Relaxed structures: IrPdSi2

In IrPdSi2, every Pd atom was replaced by Co, Ni or Ru. Each began in the structure of IrPdSi2, and the atoms and the lattice relaxed within its symmetry.

IrPdSi2 (Pmn21), relaxed in optB88-vdW (VASP):
{"group": "Pmn2_1", "cell": {"a": 3.549, "b": 5.499, "c": 6.109}, "sites": [["Ir", "2a", 0, 0.7499, 0.7991], ["Pd", "2a", 0, 0.2518, 0.6978], ["Si", "2a", 0, 0.4284, 0.0803], ["Si", "2a", 0, 0.94, 0.4228]]}

IrCoSi2 (Pmn21), relaxed in PBEsol (our DFT code):
{"group": "Pmn2_1", "cell": {"a": 3.033, "b": 5.422, "c": 6.179}, "sites": [["Co", "2a", 0, 0.2547, 0.7047], ["Ir", "2a", 0, 0.758, 0.8021], ["Si", "2a", 0, 0.442, 0.0578], ["Si", "2a", 0, 0.9227, 0.4354]]}

IrCoSi2 (Pmn21), relaxed in optB88-vdW (VASP):
{"group": "Pmn2_1", "cell": {"a": 3.131, "b": 5.453, "c": 6.211}, "sites": [["Co", "2a", 0, 0.2537, 0.7065], ["Ir", "2a", 0, 0.7568, 0.8006], ["Si", "2a", 0, 0.4416, 0.06], ["Si", "2a", 0, 0.9246, 0.4328]]}

IrNiSi2 (Pmn21), relaxed in optB88-vdW (VASP):
{"group": "Pmn2_1", "cell": {"a": 3.492, "b": 5.279, "c": 5.94}, "sites": [["Ir", "2a", 0, 0.7537, 0.8025], ["Ni", "2a", 0, 0.252, 0.6993], ["Si", "2a", 0, 0.4341, 0.081], ["Si", "2a", 0, 0.9329, 0.4171]]}

IrRuSi2 (Pmn21), relaxed in r2SCAN (our DFT code):
{"group": "Pmn2_1", "cell": {"a": 2.979, "b": 5.705, "c": 6.392}, "sites": [["Ir", "2a", 0, 0.7593, 0.7983], ["Ru", "2a", 0, 0.2588, 0.7036], ["Si", "2a", 0, 0.4382, 0.0514], ["Si", "2a", 0, 0.9323, 0.4466]]}

IrRuSi2 (Pmn21), relaxed in PBEsol (our DFT code):
{"group": "Pmn2_1", "cell": {"a": 2.96, "b": 5.702, "c": 6.378}, "sites": [["Ir", "2a", 0, 0.7596, 0.799], ["Ru", "2a", 0, 0.259, 0.7029], ["Si", "2a", 0, 0.439, 0.0507], ["Si", "2a", 0, 0.9328, 0.4474]]}

IrRuSi2 (Pmn21), relaxed in optB88-vdW (VASP):
{"group": "Pmn2_1", "cell": {"a": 3.02, "b": 5.76, "c": 6.438}, "sites": [["Ir", "2a", 0, 0.759, 0.7971], ["Ru", "2a", 0, 0.2584, 0.7048], ["Si", "2a", 0, 0.4412, 0.0521], ["Si", "2a", 0, 0.9345, 0.446]]}

IrCoSi2 (Pmn21), held on the lattice of IrPdSi2, relaxed in r2SCAN (our DFT code):
{"group": "Pmn2_1", "cell": {"a": 3.506, "b": 5.443, "c": 6.063}, "sites": [["Co", "2a", 0, 0.2441, 0.7118], ["Ir", "2a", 0, 0.7477, 0.7961], ["Si", "2a", 0, 0.43, 0.0718], ["Si", "2a", 0, 0.933, 0.4203]]}

IrCoSi2 (Pmn21), held on the lattice of IrPdSi2, relaxed in PBEsol (our DFT code):
{"group": "Pmn2_1", "cell": {"a": 3.495, "b": 5.423, "c": 6.032}, "sites": [["Co", "2a", 0, 0.2493, 0.7084], ["Ir", "2a", 0, 0.7526, 0.7979], ["Si", "2a", 0, 0.4348, 0.0748], ["Si", "2a", 0, 0.9324, 0.4189]]}

IrCoSi2 (Pmn21), held on the lattice of IrPdSi2, relaxed in optB88-vdW (VASP):
{"group": "Pmn2_1", "cell": {"a": 3.549, "b": 5.5, "c": 6.109}, "sites": [["Co", "2a", 0, 0.244, 0.7137], ["Ir", "2a", 0, 0.7478, 0.792], ["Si", "2a", 0, 0.4415, 0.077], ["Si", "2a", 0, 0.9385, 0.4173]]}
